Relaxed structures: SrS

In SrS, every Sr atom was replaced by Mg, Ca or Ba. Each began in the structure of SrS, and the atoms and the lattice relaxed within its symmetry.

BaS (Fm-3m), held on the lattice of SrS, relaxed in PBEsol (Quantum ESPRESSO):
{"group": "Fm-3m", "cell": {"a": 5.968}, "sites": [["Ba", "4a", 0, 0, 0], ["S", "4b", 0, 0, 0.5]]}

BaS (Fm-3m), held on the lattice of SrS, relaxed in PBE (VASP):
{"group": "Fm-3m", "cell": {"a": 6.063}, "sites": [["Ba", "4a", 0, 0, 0], ["S", "4b", 0, 0, 0.5]]}
